Relaxed structures: HfSiO4

One point defect at a time was put into HfSiO4: O vacancy (next to 1 Si); Si vacancy. The perfect cell has 24 atoms. Its lattice was held, and the atoms relaxed.

A neutral O vacancy (next to 1 Si) in HfSiO4 (Cmmm), 24-atom cell, relaxed in PBE (VASP):
{"group": "Imm2", "cell": {"a": 6.563, "b": 11.885, "c": 6.371}, "sites": [["Hf", "4d", 0, 0.1224, 0.5281], ["Hf", "4d", 0, 0.3728, 0.4876], ["O", "2a", 0, 0, 0.2872], ["O", "2b", 0, 0.5, 0.2761], ["O", "2b", 0, 0.5, 0.7151], ["O", "4d", 0, 0.2398, 0.2753], ["O", "4d", 0, 0.2585, 0.7263], ["O", "8e", 0.1762, 0.1198, 0.9791], ["O", "8e", 0.18, 0.3757, 0.0077], ["Si", "2a", 0, 0, 0.0199], ["Si", "2b", 0, 0.5, 0.9955], ["Si", "4d", 0, 0.2525, 0.0016]]}

A neutral Si vacancy in HfSiO4 (Cmmm), 24-atom cell, spin-polarized, relaxed in PBE (VASP):
{"group": "Immm", "cell": {"a": 6.371, "b": 6.563, "c": 11.885}, "sites": [["Hf", "4j", 0, 0.5, 0.1198], ["Hf", "4j", 0, 0.5, 0.3742], ["O", "4e", 0.2153, 0.5, 0.5], ["O", "4f", 0.2104, 0.5, 0], ["O", "8l", 0, 0.1764, 0.1153], ["O", "8l", 0, 0.198, 0.3326], ["O", "8m", 0.2276, 0.5, 0.2527], ["Si", "2a", 0, 0, 0], ["Si", "4i", 0, 0, 0.2353]]}
